Relaxed structures: ThPt2

In ThPt2, one Th atom in 8 was replaced by Sr, La or Lu. All runs used one cell of 24 atoms, in which the atoms and the lattice relaxed.

Sr substituting for Th in ThPt2 (Fd-3m), 1 in 8, relaxed in r2SCAN:
{"group": "P-43m", "cell": {"a": 7.798}, "sites": [["Pt", "4e", 0.3756, 0.3756, 0.3756], ["Pt", "12i", 0.1269, 0.1269, 0.3779], ["Sr", "1a", 0, 0, 0], ["Th", "3c", 0, 0.5, 0.5], ["Th", "4e", 0.2454, 0.2454, 0.7546]]}

Sr substituting for Th in ThPt2 (Fd-3m), 1 in 8, relaxed in PBEsol:
{"group": "P-43m", "cell": {"a": 7.732}, "sites": [["Pt", "4e", 0.3755, 0.3755, 0.3755], ["Pt", "12i", 0.1268, 0.1268, 0.3778], ["Sr", "1a", 0, 0, 0], ["Th", "3c", 0, 0.5, 0.5], ["Th", "4e", 0.2461, 0.2461, 0.7539]]}

La substituting for Th in ThPt2 (Fd-3m), 1 in 8, relaxed in r2SCAN:
{"group": "P-43m", "cell": {"a": 7.801}, "sites": [["La", "1a", 0, 0, 0], ["Pt", "4e", 0.3754, 0.3754, 0.3754], ["Pt", "12i", 0.1262, 0.1262, 0.3772], ["Th", "3c", 0, 0.5, 0.5], ["Th", "4e", 0.2466, 0.2466, 0.7534]]}

La substituting for Th in ThPt2 (Fd-3m), 1 in 8, relaxed in PBEsol:
{"group": "P-43m", "cell": {"a": 7.735}, "sites": [["La", "1a", 0, 0, 0], ["Pt", "4e", 0.3754, 0.3754, 0.3754], ["Pt", "12i", 0.1261, 0.1261, 0.3769], ["Th", "3c", 0, 0.5, 0.5], ["Th", "4e", 0.2469, 0.2469, 0.7531]]}

Lu substituting for Th in ThPt2 (Fd-3m), 1 in 8, relaxed in r2SCAN:
{"group": "P-43m", "cell": {"a": 7.773}, "sites": [["Lu", "1a", 0, 0, 0], ["Pt", "4e", 0.3749, 0.3749, 0.3749], ["Pt", "12i", 0.1247, 0.1247, 0.3737], ["Th", "3c", 0, 0.5, 0.5], ["Th", "4e", 0.2461, 0.2461, 0.7539]]}

Lu substituting for Th in ThPt2 (Fd-3m), 1 in 8, relaxed in PBEsol:
{"group": "P-43m", "cell": {"a": 7.71}, "sites": [["Lu", "1a", 0, 0, 0], ["Pt", "4e", 0.3749, 0.3749, 0.3749], ["Pt", "12i", 0.1247, 0.1247, 0.3739], ["Th", "3c", 0, 0.5, 0.5], ["Th", "4e", 0.2468, 0.2468, 0.7532]]}
